Relaxed structures: CS2

The crystal structure of CS2 at 2 GPa was changed from P42/mnm to Cmce, Pa-3 or Pbcn. The composition was held, and the atoms and the lattice relaxed at 2 GPa within each structure's symmetry.

CS2 (P42/mnm), at 2 GPa, relaxed in rVV10 (our DFT code):
{"group": "P4_2/mnm", "cell": {"a": 4.87, "c": 5.574}, "sites": [["C", "2a", 0, 0, 0], ["S", "4f", 0.2265, 0.2265, 0]]}

CS2 (P42/mnm), at 2 GPa, relaxed in LDA (GPAW):
{"group": "P4_2/mnm", "cell": {"a": 4.721, "c": 5.303}, "sites": [["C", "2a", 0, 0, 0], ["S", "4f", 0.2318, 0.2318, 0]]}

CS2 (Cmce), at 2 GPa, relaxed in HSE06+D3 (VASP):
{"group": "Cmce", "cell": {"a": 5.947, "b": 5.156, "c": 8.956}, "sites": [["C", "4a", 0, 0, 0], ["S", "8f", 0, 0.2042, 0.8745]]}

CS2 (Cmce), at 2 GPa, relaxed in rVV10 (our DFT code):
{"group": "Cmce", "cell": {"a": 5.754, "b": 5.117, "c": 8.762}, "sites": [["C", "4a", 0, 0, 0], ["S", "8f", 0, 0.2119, 0.8715]]}

CS2 (Cmce), at 2 GPa, relaxed in r2SCAN+D3(BJ) (our DFT code):
{"group": "Cmce", "cell": {"a": 5.776, "b": 5.113, "c": 8.815}, "sites": [["C", "4a", 0, 0, 0], ["S", "8f", 0, 0.2105, 0.8734]]}

CS2 (Cmce), at 2 GPa, relaxed in LDA (GPAW):
{"group": "Cmce", "cell": {"a": 5.39, "b": 4.942, "c": 8.573}, "sites": [["C", "4a", 0, 0, 0], ["S", "8f", 0, 0.2133, 0.867]]}

CS2 (Pa-3), at 2 GPa, relaxed in HSE06+D3 (VASP):
{"group": "Pa-3", "cell": {"a": 6.558}, "sites": [["C", "4a", 0, 0, 0], ["S", "8c", 0.1354, 0.1354, 0.1354]]}

CS2 (Pa-3), at 2 GPa, relaxed in rVV10 (our DFT code):
{"group": "Pa-3", "cell": {"a": 6.439}, "sites": [["C", "4a", 0, 0, 0], ["S", "8c", 0.1399, 0.1399, 0.1399]]}

CS2 (Pa-3), at 2 GPa, relaxed in r2SCAN+D3(BJ) (our DFT code):
{"group": "Pa-3", "cell": {"a": 6.455}, "sites": [["C", "4a", 0, 0, 0], ["S", "8c", 0.1385, 0.1385, 0.1385]]}

CS2 (Pa-3), at 2 GPa, relaxed in LDA (GPAW):
{"group": "Pa-3", "cell": {"a": 6.205}, "sites": [["C", "4a", 0, 0, 0], ["S", "8c", 0.1441, 0.1441, 0.1441]]}

CS2 (Pbcn), at 2 GPa, relaxed in HSE06+D3 (VASP):
{"group": "Pbcn", "cell": {"a": 5.611, "b": 7.293, "c": 6.801}, "sites": [["C", "4c", 0, 0.3649, 0.75], ["S", "8d", 0.2343, 0.3632, 0.8675]]}

CS2 (Pbcn), at 2 GPa, relaxed in rVV10 (our DFT code):
{"group": "Pbcn", "cell": {"a": 5.531, "b": 7.135, "c": 6.636}, "sites": [["C", "4c", 0, 0.3672, 0.75], ["S", "8d", 0.2398, 0.3645, 0.8741]]}

CS2 (Pbcn), at 2 GPa, relaxed in r2SCAN+D3(BJ) (our DFT code):
{"group": "Pbcn", "cell": {"a": 5.557, "b": 7.182, "c": 6.618}, "sites": [["C", "4c", 0, 0.367, 0.75], ["S", "8d", 0.2367, 0.3646, 0.8734]]}

CS2 (Pbcn), at 2 GPa, relaxed in LDA (GPAW):
{"group": "Pbcn", "cell": {"a": 5.324, "b": 6.88, "c": 6.36}, "sites": [["C", "4c", 0, 0.369, 0.75], ["S", "8d", 0.2459, 0.3647, 0.8803]]}
